Relaxed structures: LuN

In LuN, a fraction x of the Lu atoms was replaced by Ti. Every composition used one cell of 8 atoms with 4 of these sites, and the atoms and the lattice relaxed.

LuN (Fm-3m), relaxed in PBE (GPAW):
{"group": "Fm-3m", "cell": {"a": 4.765}, "sites": [["Lu", "4a", 0, 0, 0], ["N", "4b", 0, 0, 0.5]]}

LuTiN2 (P4/mmm), relaxed in PBE (GPAW):
{"group": "P4/mmm", "cell": {"a": 3.203, "c": 4.496}, "sites": [["Lu", "1d", 0.5, 0.5, 0.5], ["N", "1b", 0, 0, 0.5], ["N", "1c", 0.5, 0.5, 0], ["Ti", "1a", 0, 0, 0]]}
